Relaxed structures: ZnCuSn2O6

In ZnCuSn2O6, every Cu atom was replaced by Mg, Cd or Pb. Each began in the structure of ZnCuSn2O6, and the atoms and the lattice relaxed within its symmetry.

MgZnSn2O6 (Cm), relaxed in PBE (VASP):
{"group": "Cm", "cell": {"a": 11.474, "b": 3.264, "c": 8.605, "beta": 116.8}, "sites": [["Mg", "2a", 0.3663, 0, 0.5481], ["O", "2a", 0.0484, 0.5, 0.7186], ["O", "2a", 0.1895, 0, 0.0708], ["O", "2a", 0.2072, 0, 0.5955], ["O", "2a", 0.2978, 0.5, 0.4073], ["O", "2a", 0.3106, 0.5, 0.93], ["O", "2a", 0.4502, 0, 0.2859], ["Sn", "2a", 0.1785, 0, 0.8171], ["Sn", "2a", 0.3196, 0.5, 0.1812], ["Zn", "2a", 0.1319, 0.5, 0.4455]]}

ZnCdSn2O6 (Cm), held on the lattice of ZnCuSn2O6, relaxed in PBE (VASP):
{"group": "Cm", "cell": {"a": 11.49, "b": 3.266, "c": 7.951, "beta": 112.92}, "sites": [["Cd", "2a", 0.3639, 0, 0.6221], ["O", "2a", 0.052, 0.5, 0.7914], ["O", "2a", 0.1559, 0, 0.5572], ["O", "2a", 0.2117, 0, 0.0983], ["O", "2a", 0.3027, 0.5, 0.8891], ["O", "2a", 0.3102, 0.5, 0.4149], ["O", "2a", 0.4627, 0, 0.2315], ["Sn", "2a", 0.1668, 0, 0.8205], ["Sn", "2a", 0.341, 0.5, 0.178], ["Zn", "2a", 0.133, 0.5, 0.3971]]}
